Relaxed structures: TiMnIrGe

One point defect at a time was put into TiMnIrGe: Ti vacancy; Ir vacancy; Ge-on-Ir antisite. The perfect cell has 32 atoms. Its lattice was held, and the atoms relaxed.

TiMnIrGe (F-43m), relaxed in r2SCAN+rVV10:
{"group": "F-43m", "cell": {"a": 5.953}, "sites": [["Ge", "4b", 0, 0, 0.5], ["Ir", "4c", 0.25, 0.25, 0.25], ["Mn", "4d", 0.25, 0.25, 0.75], ["Ti", "4a", 0, 0, 0]]}

A neutral Ti vacancy in TiMnIrGe (F-43m), 32-atom cell, spin-polarized, relaxed in r2SCAN:
{"group": "F-43m", "cell": {"a": 11.938}, "sites": [["Ge", "4c", 0.25, 0.25, 0.25], ["Ge", "4d", 0.25, 0.25, 0.75], ["Ge", "24f", 0, 0, 0.2471], ["Ir", "16e", 0.1261, 0.1261, 0.3739], ["Ir", "16e", 0.127, 0.127, 0.873], ["Mn", "16e", 0.1194, 0.1194, 0.1194], ["Mn", "16e", 0.1236, 0.1236, 0.6236], ["Ti", "4b", 0, 0, 0.5], ["Ti", "24g", 0.0014, 0.25, 0.75]]}

A neutral Ti vacancy in TiMnIrGe (F-43m), 32-atom cell, spin-polarized, relaxed in PBEsol:
{"group": "F-43m", "cell": {"a": 11.881}, "sites": [["Ge", "4c", 0.25, 0.25, 0.25], ["Ge", "4d", 0.25, 0.25, 0.75], ["Ge", "24f", 0, 0, 0.2467], ["Ir", "16e", 0.1259, 0.1259, 0.3741], ["Ir", "16e", 0.1265, 0.1265, 0.8735], ["Mn", "16e", 0.1203, 0.1203, 0.1203], ["Mn", "16e", 0.1237, 0.1237, 0.6237], ["Ti", "4b", 0, 0, 0.5], ["Ti", "24g", 0.0012, 0.25, 0.75]]}

A neutral Ti vacancy in TiMnIrGe (F-43m), 32-atom cell, spin-polarized, relaxed in r2SCAN+rVV10:
{"group": "F-43m", "cell": {"a": 11.906}, "sites": [["Ge", "4c", 0.25, 0.25, 0.25], ["Ge", "4d", 0.25, 0.25, 0.75], ["Ge", "24f", 0, 0, 0.2472], ["Ir", "16e", 0.1261, 0.1261, 0.3739], ["Ir", "16e", 0.1267, 0.1267, 0.8733], ["Mn", "16e", 0.1195, 0.1195, 0.1195], ["Mn", "16e", 0.1236, 0.1236, 0.6236], ["Ti", "4b", 0, 0, 0.5], ["Ti", "24g", 0.0014, 0.25, 0.75]]}

A neutral Ir vacancy in TiMnIrGe (F-43m), 32-atom cell, spin-polarized, relaxed in r2SCAN (doubtful):
{"group": "F-43m", "cell": {"a": 11.938}, "sites": [["Ge", "16e", 0.1217, 0.1217, 0.3783], ["Ge", "16e", 0.1217, 0.1217, 0.8783], ["Ir", "4b", 0, 0, 0.5], ["Ir", "24g", 0.0055, 0.25, 0.25], ["Mn", "4c", 0.25, 0.25, 0.25], ["Mn", "4d", 0.25, 0.25, 0.75], ["Mn", "24f", 0, 0, 0.2524], ["Ti", "16e", 0.1083, 0.1083, 0.1083], ["Ti", "16e", 0.1263, 0.1263, 0.6263]]}

A neutral Ir vacancy in TiMnIrGe (F-43m), 32-atom cell, spin-polarized, relaxed in PBEsol:
{"group": "F-43m", "cell": {"a": 11.881}, "sites": [["Ge", "16e", 0.1115, 0.1115, 0.8885], ["Ge", "16e", 0.1267, 0.1267, 0.3733], ["Ir", "4b", 0, 0, 0.5], ["Ir", "24g", 0.0034, 0.25, 0.75], ["Mn", "4c", 0.25, 0.25, 0.25], ["Mn", "4d", 0.25, 0.25, 0.75], ["Mn", "24f", 0, 0, 0.2514], ["Ti", "16e", 0.1193, 0.1193, 0.1193], ["Ti", "16e", 0.1238, 0.1238, 0.6238]]}

A neutral Ir vacancy in TiMnIrGe (F-43m), 32-atom cell, spin-polarized, relaxed in r2SCAN+rVV10 (doubtful):
{"group": "F-43m", "cell": {"a": 11.906}, "sites": [["Ge", "16e", 0.1217, 0.1217, 0.8783], ["Ge", "16e", 0.1218, 0.1218, 0.3782], ["Ir", "4b", 0, 0, 0.5], ["Ir", "24g", 0.0055, 0.25, 0.25], ["Mn", "4c", 0.25, 0.25, 0.25], ["Mn", "4d", 0.25, 0.25, 0.75], ["Mn", "24f", 0, 0, 0.2525], ["Ti", "16e", 0.1082, 0.1082, 0.1082], ["Ti", "16e", 0.1264, 0.1264, 0.6264]]}

A neutral Ge-on-Ir antisite in TiMnIrGe (F-43m), 32-atom cell, spin-polarized, relaxed in r2SCAN:
{"group": "F-43m", "cell": {"a": 11.938}, "sites": [["Ge", "4a", 0, 0, 0], ["Ge", "16e", 0.1255, 0.1255, 0.3745], ["Ge", "16e", 0.1276, 0.1276, 0.8724], ["Ir", "4b", 0, 0, 0.5], ["Ir", "24g", 0.0001, 0.25, 0.25], ["Mn", "4c", 0.25, 0.25, 0.25], ["Mn", "4d", 0.25, 0.25, 0.75], ["Mn", "24f", 0, 0, 0.2487], ["Ti", "16e", 0.1238, 0.1238, 0.1238], ["Ti", "16e", 0.1244, 0.1244, 0.6244]]}

A neutral Ge-on-Ir antisite in TiMnIrGe (F-43m), 32-atom cell, spin-polarized, relaxed in PBEsol:
{"group": "F-43m", "cell": {"a": 11.881}, "sites": [["Ge", "4a", 0, 0, 0], ["Ge", "16e", 0.1252, 0.1252, 0.3748], ["Ge", "16e", 0.1272, 0.1272, 0.8728], ["Ir", "4b", 0, 0, 0.5], ["Ir", "24g", 0.0002, 0.25, 0.25], ["Mn", "4c", 0.25, 0.25, 0.25], ["Mn", "4d", 0.25, 0.25, 0.75], ["Mn", "24f", 0, 0, 0.249], ["Ti", "16e", 0.1241, 0.1241, 0.1241], ["Ti", "16e", 0.1245, 0.1245, 0.6245]]}

A neutral Ge-on-Ir antisite in TiMnIrGe (F-43m), 32-atom cell, spin-polarized, relaxed in r2SCAN+rVV10:
{"group": "F-43m", "cell": {"a": 11.906}, "sites": [["Ge", "4a", 0, 0, 0], ["Ge", "16e", 0.1255, 0.1255, 0.3745], ["Ge", "16e", 0.1274, 0.1274, 0.8726], ["Ir", "4b", 0, 0, 0.5], ["Ir", "24g", 0.0001, 0.25, 0.25], ["Mn", "4c", 0.25, 0.25, 0.25], ["Mn", "4d", 0.25, 0.25, 0.75], ["Mn", "24f", 0, 0, 0.2488], ["Ti", "16e", 0.1238, 0.1238, 0.1238], ["Ti", "16e", 0.1244, 0.1244, 0.6244]]}
